Computed properties of La2NiAs2 (I4/mmm)

La2NiAs2 was modelled from La2NiN2 (I4/mmm) by replacing N by As.

How was it computed?
Structure relaxed by r2SCAN in our DFT code. Relaxed separately: the hybrid HSE06 (our DFT code), PBEsol (our DFT code) and the machine-learned potential MACE-MPA-0.

Computing times, on virtual CPUs of a shared AMD EPYC server
Method | k-points | One run
r2SCAN (our DFT code) | 10×10×10 | 74 s on 1 CPU
r2SCAN (VASP) | 10×10×10 | not given
PBEsol (our DFT code) | 10×10×10 | 44 s on 1 CPU
r2SCAN+rVV10 (VASP) | 10×10×10 | not given
HSE06 (our DFT code) | 8×8×8 | 49 s on 8 CPUs
HSE12 (our DFT code) | 8×8×8 | 44 s on 8 CPUs
MACE-MPA-0 | n/a | under 1 s on 1 CPU
PBEsol+DMFT (w2dynamics) | 8×8×8 | not given
One run is the wall time to compute the 5-atom cell from scratch, at fixed geometry with those k-points, plus any analysis of its bands, orbitals and charges, which differs between methods. DMFT's k-points and times are for primitive cells, which can have fewer atoms, and one run covers its bands and all the iterations of its loop.

A machine-learned potential finds that this structure, once disturbed, distorts and gains at least 174 meV per atom. The properties listed below are for a state with no moment on Ni. HSE06 tends to make a metal's bands too wide and its moments too large, so a GGA is often nearer to measurement. The density of states is a broadened average over interpolated bands, and can be 20% or more from the value at the Fermi level itself.

Where are the atoms?
The crystal is tetragonal (I4/mmm). Its primitive cell in fractional coordinates:
a, b, c = 4.305, 4.305, 7.825 Å; α, β, γ = 105.97°, 74.03°, 90°
As 0.1547 0.8453 0.6906
As 0.8453 0.1547 0.3094
Ni 0 0 0
La 0.3587 0.6413 0.2826
La 0.6413 0.3587 0.7174

What does the calculation predict?
Property | Method and value
Formation energy (eV/atom) | r2SCAN gives −1.163, HSE06 gives −1.188, PBEsol gives −0.966, MACE-MPA-0 gives −1.024
Volume per atom (Å³) | r2SCAN gives 26.72, HSE06 gives 26.81, PBEsol gives 25.40, MACE-MPA-0 gives 25.95
Density of states at E_F (states/eV per atom) | r2SCAN gives 0.28, HSE06 gives 0.14, PBEsol gives 0.33
Highest phonon at Γ (cm⁻¹) | r2SCAN gives 331, HSE06 gives 318, PBEsol gives 341, MACE-MPA-0 gives 293

It has no band gap in r2SCAN. It has none in HSE06 or HSE12 either. Dynamical mean-field theory (PBEsol+DMFT in w2dynamics; U = 8.9 eV and J = 0.93 eV on Ni d; a static U of 2 eV on As p; no 4f states) describes the paramagnet at 600 K. Such results depend on U and J, and some true Mott insulators stay metals. The paramagnet is a Fermi liquid. It has a mass enhancement of 1.0 and no large unscreened d moment.

What is known of its stability?
At 0 K, r2SCAN finds no imaginary vibration at the zone centre, though PBEsol finds almost no stiffness against one strain.